Computed properties of Cd2Ag3In3 (P-6m2)

This crystal was modelled from Mg2Ag3In3 (P-6m2; itself made from MgCd3 by substitution) by replacing Mg by Cd.

Method
VASP relaxed the cell in PBE, with PBE PAW potentials (Ag, Cd, In_d), a 450 eV cutoff, Gaussian smearing of 0.1 eV. A copy was also relaxed with the machine-learned potential PET-MAD-S 1.6.

Computing times, on virtual CPUs of a shared server
Method | k-points | One run
PBE (VASP) | 7×7×8 | 3.5 min on 1 CPU
TPSS (VASP) | 7×7×8 | 3.3 min on 8 CPUs
PET-MAD-S 1.6 | n/a | under 1 s on 1 CPU
One run is the wall time to compute the 8-atom cell from scratch, at fixed geometry with those k-points, plus any analysis of its bands, orbitals and charges, which differs between methods.

The density of states is a broadened average over interpolated bands, and can be 20% or more from the value at the Fermi level itself.

Structure
The crystal is hexagonal (P-6m2). Its primitive cell in extended XYZ format, in Å:
8
Lattice="6.5508 0 0 -3.2754 5.6732 0 0 0 4.7079" pbc="T T T"
Cd 3.275 1.891 2.354
Cd 0 3.782 0
Ag 0 1.97 2.354
Ag -1.569 4.688 2.354
Ag 1.569 4.688 2.354
In 3.275 3.839 0
In 1.589 0.917 0
In 4.962 0.917 0

Properties
Formation energy (eV/atom): PBE gives 0.028, PET-MAD-S 1.6 gives −0.001
Volume per atom (Å³): PBE gives 21.87, PET-MAD-S 1.6 gives 20.78
Bulk modulus (GPa): PET-MAD-S 1.6 gives 60
Density of states at E_F (states/eV per atom): PBE gives 0.31

It has no band gap in PBE. Local-orbital BLYP in the program SIESTA disagrees on the volume per atom, giving 24.92 Å³.

Stability
At 0 K, PET-MAD-S 1.6 finds no imaginary vibration in a supercell of 64 atoms. In PBE it is unstable against its elements.